Relaxed structures: FeTe2

In FeTe2, one Te atom in 16 was replaced by As, Sb or Bi. All runs used one cell of 24 atoms, in which the atoms and the lattice relaxed.

As substituting for Te in FeTe2 (Pnnm), 1 in 16, relaxed in r2SCAN:
24
Lattice="-5.2546 6.2205 0 -5.242 -6.2099 0 5.2483 -0.0053 7.6466" pbc="T T T"
Fe -5.221 -6.156 0
As -4.079 -3.984 0
Te -6.311 -2.321 0
Fe -5.244 0.011 0
Te -4.077 2.26 0
Te -6.422 3.993 0
Fe -2.656 -3.118 1.847
Te -3.799 -0.867 1.895
Te -6.72 0.872 1.886
Te -1.444 0.877 1.906
Fe -2.629 3.11 1.926
Te -3.79 5.369 1.897
Te -4.083 -3.964 3.805
Te -1.182 -2.245 3.804
Fe -5.252 0.006 3.822
Fe -0.004 0.001 3.825
Te -4.089 2.251 3.841
Te -1.188 3.97 3.843
Te -1.438 -5.338 5.741
Fe -2.623 -3.105 5.721
Te -3.784 -0.846 5.749
Te 1.45 -0.872 5.752
Te -1.472 0.867 5.761
Fe -2.662 3.097 5.8

As substituting for Te in FeTe2 (Pnnm), 1 in 16, relaxed in PBEsol:
24
Lattice="-5.1862 6.1436 0 -5.1709 -6.1307 0 5.1785 -0.0065 7.5579" pbc="T T T"
Fe -5.148 -6.078 0
As -3.997 -3.949 0
Te -6.248 -2.277 0
Fe -5.177 0.012 0
Te -4.006 2.219 0
Te -6.355 3.96 0
Fe -2.621 -3.079 1.827
Te -3.767 -0.869 1.875
Te -6.613 0.876 1.866
Te -1.406 0.881 1.883
Fe -2.596 3.073 1.902
Te -3.759 5.289 1.876
Te -4.009 -3.926 3.762
Te -1.185 -2.204 3.757
Fe -5.183 0.006 3.777
Fe -0.004 0 3.781
Te -4.016 2.211 3.796
Te -1.193 3.933 3.801
Te -1.398 -5.256 5.675
Fe -2.588 -3.064 5.656
Te 1.411 -0.876 5.683
Te -3.751 -0.848 5.682
Te -1.434 0.87 5.692
Fe -2.628 3.058 5.731

Sb substituting for Te in FeTe2 (Pnnm), 1 in 16, relaxed in r2SCAN:
24
Lattice="-5.2702 6.2359 0 -5.2875 -6.2505 0 5.2789 0.0073 7.6786" pbc="T T T"
Sb -4.112 -4.014 0
Te -6.424 -2.289 0
Fe -5.276 0.01 0
Fe -0.021 -0.023 0
Te -4.098 2.255 0
Te -6.46 3.97 0
Fe -2.63 -3.12 1.927
Te -3.814 -0.879 1.913
Te -6.749 0.867 1.91
Te -1.457 0.868 1.912
Fe -2.647 3.121 1.929
Te -3.814 5.375 1.912
Te -4.107 -3.991 3.828
Te -1.178 -2.251 3.845
Fe -5.278 -0.005 3.837
Fe 0.001 0.002 3.842
Te -1.169 3.992 3.833
Te -4.099 2.252 3.85
Fe -2.655 -3.122 5.749
Te -1.466 -5.376 5.767
Te -3.823 -0.868 5.767
Te 1.465 -0.872 5.765
Te -1.471 0.874 5.769
Fe -2.621 3.124 5.752

Sb substituting for Te in FeTe2 (Pnnm), 1 in 16, relaxed in PBEsol:
24
Lattice="-5.198 6.1556 0 -5.2173 -6.172 0 5.2077 0.0082 7.5905" pbc="T T T"
Sb -4.038 -3.976 0
Te -6.356 -2.248 0
Fe -5.205 0.006 0
Fe -0.024 -0.026 0
Te -4.024 2.211 0
Te -6.393 3.93 0
Fe -2.594 -3.079 1.909
Te -3.782 -0.881 1.892
Te -6.639 0.867 1.888
Te -1.419 0.87 1.892
Fe -2.61 3.08 1.905
Te -3.78 5.292 1.89
Te -4.034 -3.955 3.786
Te -1.18 -2.208 3.803
Fe -5.207 -0.005 3.791
Fe 0.001 0.004 3.8
Te -4.024 2.209 3.804
Te -1.17 3.956 3.788
Te -1.429 -5.293 5.699
Fe -2.62 -3.083 5.686
Te -3.79 -0.871 5.7
Te 1.426 -0.873 5.698
Te -1.431 0.875 5.702
Fe -2.584 3.084 5.681

Bi substituting for Te in FeTe2 (Pnnm), 1 in 16, relaxed in r2SCAN:
24
Lattice="-5.2775 6.2434 0 -5.316 -6.2761 0 5.2967 0.0163 7.6954" pbc="T T T"
Bi -4.131 -4.044 0
Te -6.483 -2.28 0
Fe -5.295 0.005 0
Te -4.107 2.251 0
Te -6.477 3.958 0
Fe -5.325 6.177 0
Te -3.825 -0.886 1.924
Te -6.765 0.862 1.921
Te -1.467 0.861 1.916
Fe -2.655 3.128 1.932
Te -3.829 5.378 1.919
Fe -2.614 -3.118 1.967
Te -4.124 -4.007 3.838
Fe -5.295 -0.012 3.846
Fe 0.002 0.004 3.85
Te -1.159 4.005 3.828
Te -1.178 -2.255 3.868
Te -4.104 2.252 3.857
Fe -2.595 3.141 5.728
Te -1.486 -5.398 5.779
Fe -2.674 -3.132 5.763
Te -3.848 -0.882 5.776
Te 1.472 -0.87 5.771
Te -1.468 0.878 5.775

Bi substituting for Te in FeTe2 (Pnnm), 1 in 16, relaxed in PBEsol:
24
Lattice="-5.2047 6.1619 0 -5.2466 -6.1975 0 5.2256 0.0178 7.6061" pbc="T T T"
Bi -4.065 -4.001 0
Te -6.417 -2.238 0
Fe -5.221 -0.001 0
Te -4.032 2.206 0
Te -6.411 3.916 0
Fe -5.256 6.093 0
Fe -2.579 -3.079 1.948
Te -3.792 -0.889 1.902
Te -6.654 0.861 1.898
Te -1.43 0.863 1.897
Fe -2.617 3.086 1.908
Te -3.794 5.294 1.897
Te -4.051 -3.971 3.796
Te -1.18 -2.211 3.825
Fe -5.223 -0.012 3.798
Fe 0.002 0.006 3.808
Te -4.03 2.208 3.81
Te -1.159 3.968 3.781
Te -1.451 -5.316 5.709
Fe -2.638 -3.094 5.698
Te -3.815 -0.885 5.709
Te 1.433 -0.871 5.704
Te -1.428 0.879 5.708
Fe -2.558 3.101 5.658
